Trigonal SnC7 from first principles

SnC7 was built from GeSi7 (R3; itself made from Si by substitution) by replacing Ge by Sn, then replacing Si by C.

How was it computed?
The DFT code relaxed the cell in PBE, with the DFT code's soft PAW datasets, plane waves to 420 eV, Gaussian smearing of 0.1 eV. A copy was also relaxed with the machine-learned potential PET-MAD-S 1.6 and r2SCAN.

Computing times, on virtual CPUs of a shared Intel Xeon (Granite Rapids) server
Method | k-points | One run
PBE | 9×9×9 | 59 s on 1 CPU
r2SCAN | 9×9×9 | 53 s on 1 CPU
PET-MAD-S 1.6 | n/a | under 1 s on 1 CPU
One run is the wall time to compute the 8-atom cell from scratch, at fixed geometry with those k-points, plus any analysis of its bands, orbitals and charges, which differs between methods.

A machine-learned potential finds that this structure, once disturbed, distorts and gains at least 592 meV per atom. The formation energy's elemental references include diamond-cubic C.

Where are the atoms?
The crystal is trigonal (R3). Its primitive cell in POSCAR format:
SnC7
1.0
3.632 2.0969 1.3805
-3.632 2.0969 1.3805
0 -4.1938 1.3805
C Sn
7 1
Direct
0.939 0.1445 0.5079
0.5079 0.939 0.1445
0.1445 0.5079 0.939
0.019 0.8368 0.5123
0.5123 0.019 0.8368
0.8368 0.5123 0.019
0.7627 0.7627 0.7627
0.2778 0.2778 0.2778

What does the calculation predict?
Property | PBE | PET-MAD-S 1.6 | r2SCAN
Band gap (eV) | 0.42 | n/a | 0.62
Formation energy (eV/atom) | 1.426 | 1.471 | 1.459
Volume per atom (Å³) | 7.89 | 7.89 | 7.82
Highest phonon at Γ (cm⁻¹) | 1034 | 1146 | n/a

In PBE the gap is indirect; the valence edge is mainly C p; the conduction edge is mainly C p and C s. The tight-binding model GFN1-xTB disagrees on the band gap, giving 1.31 eV.

What is known of its stability?
At 0 K, PBE finds it unstable, with imaginary vibration at the zone centre (down to 237i cm⁻¹). In PBE it is unstable against its elements.